Crystal record: Co2InNi (Cmmm)

This crystal was derived from Co2PdNi (Cmmm; itself made from Co by substitution) by replacing Pd by In.

Method
PBEsol: plane-wave DFT (VASP), gave the structure
MACE-MPA-0: machine-learned potential, relaxed for itself
revTPSS: meta-GGA DFT (VASP), at the PBEsol geometry

Computing times, on virtual CPUs of a shared server
Method | k-points | One run
PBEsol (VASP) | 8×8×13 | 3.7 min on 1 CPU
revTPSS (VASP) | 8×8×13 | 9.6 min on 6 CPUs
MACE-MPA-0 | n/a | under 1 s on 1 CPU
One run is the wall time to compute the 4-atom cell from scratch, at fixed geometry with those k-points, plus any analysis of its bands, orbitals and charges, which differs between methods.

A machine-learned potential finds that this structure, once disturbed, distorts and gains at least 111 meV per atom. The density of states is a broadened average over interpolated bands, and can be 20% or more from the value at the Fermi level itself. The Fermi velocity is from interpolated bands, which at times puts it 10 to 20% too low. Bulk Co2InNi was computed with parallel spins. At its relaxed geometry under PBEsol, the lower of two antiparallel starts ends about 20 meV per magnetic atom higher, and no other order was tried.

Structure
The crystal is orthorhombic (Cmmm). Its primitive cell in extended XYZ format, in Å:
4
Lattice="2.5932 -3.5764 0 2.5932 3.5764 0 0 0 2.7274" pbc="T T T"
Co 1.297 -1.788 1.364
Co 1.297 1.788 1.364
Ni 2.593 0 0
In 0 0 0

Properties
Formation energy (eV/atom): PBEsol gives 0.253, MACE-MPA-0 gives 0.264
Spin moment per atom (μB): PBEsol gives 0.69, revTPSS gives 0.75
Volume per atom (Å³): PBEsol gives 12.65, MACE-MPA-0 gives 13.33
Bulk modulus (GPa): MACE-MPA-0 gives 161
Density of states at E_F (states/eV per atom): PBEsol gives 1.57, revTPSS gives 1.31
Mean Fermi velocity (10⁵ m/s): PBEsol gives 1.9, revTPSS gives 2.1

It has no band gap in PBEsol, and the states at the Fermi level are mainly Co d and Ni d.

Stability
At 0 K, MACE-MPA-0 finds it unstable, with imaginary vibration at the zone centre (down to 68i cm⁻¹). In PBEsol it is unstable against its elements.